Orthorhombic EuPrAg5Si from first principles

The starting structure is that of Pr2Zn5Sn (Cmcm), with the Pr on one of its sites replaced by Eu, Zn replaced by Ag, and Sn replaced by Si.

VASP relaxed the atoms and the lattice in PBE+U, with PBE PAW potentials (Si, Ag, Pr_3, Eu), a 520 eV cutoff, Gaussian smearing of 0.1 eV, U = 6 eV on Eu f and 6×6×3 k-points along the computed cell's own vectors. The spins are collinear and spin–orbit coupling is left out, so no moment has an orbital part. An atom's moment is the part within a sphere round it, so the atoms' moments needn't add up to the cell's. In a test, a search of spin orders like the one below ended with antiparallel spins for three in four known antiferromagnets, and with parallel ones for seven in eight ferromagnets.

Computing times, on virtual CPUs of a shared Intel Xeon server
Method | k-points | Work | Runs | Total CPU time
PBE+U (VASP) | 6×6×3 | 1 cell of 16 atoms, relaxed | 4 | 7.8 h
A total includes any relaxation, mostly from another method's geometry, and further runs for band edges, spin states, other properties or references, whose cells and meshes can differ.

The 4f electrons of Pr are frozen in the core, as in Pr³⁺, so no computed moment includes theirs. By Hund's rules the free ion has 3.2 μB, from spin and orbit together, and a crystal's field can lower that. The PBE+U formation energy is against the pure elements, each relaxed by the same method, and has no fitted corrections. In a test on known compounds, such values lay typically 0.05 eV per atom from measured enthalpies, and over 0.18 in one case of ten. It doesn't show whether the crystal is stable against other compounds.

The crystal is orthorhombic (Cmcm). Its 16-atom cell in JSON:
{"lattice_angstrom": [[2.355, -8.254, 0.0], [2.355, 8.254, 0.0], [0.0, 0.0, 9.552]], "species": ["Si", "Si", "Ag", "Ag", "Ag", "Ag", "Ag", "Ag", "Ag", "Ag", "Ag", "Ag", "Pr", "Pr", "Eu", "Eu"], "fractional": [[0.5645, 0.4355, 0.75], [0.4355, 0.5645, 0.25], [0.815, 0.185, 0.8919], [0.185, 0.815, 0.1081], [0.815, 0.185, 0.6081], [0.185, 0.815, 0.3919], [0.6482, 0.3518, 0.9703], [0.3518, 0.6482, 0.0297], [0.6482, 0.3518, 0.5297], [0.3518, 0.6482, 0.4703], [0.409, 0.591, 0.75], [0.591, 0.409, 0.25], [0.1982, 0.8018, 0.75], [0.8018, 0.1982, 0.25], [0.0, 0.0, 0.0], [0.0, 0.0, 0.5]]}

Spin moments in μB, without the 4f electrons of Pr, in the same order of atoms:
PBE+U: −0.02 −0.02 0.00 0.00 0.00 0.00 0.00 0.00 0.00 0.00 0.00 0.00 0.00 0.00 6.74 6.74

Net spin moment of the 16-atom cell, without the 4f electrons of Pr: PBE+U gives 14.24 μB
Formation energy: PBE+U gives −0.249 eV/atom
Volume: PBE+U gives 23.21 Å³ per atom

In PBE+U the state given has parallel spins, and no gap or one of under 0.1 eV. Its spins started with sizes of 7 μB on Eu. The crystal was first relaxed from a start with parallel spins, and one other pattern of signs was then tried at that geometry. The first state is the one given. The other had antiparallel spins that cancel, and lay within 1 meV per atom of Eu of it, above or below. So small a difference leaves the true order open. The relaxation kept the symmetry of the atoms and their starting spins. Any distortions of under 0.02 Å were then averaged out.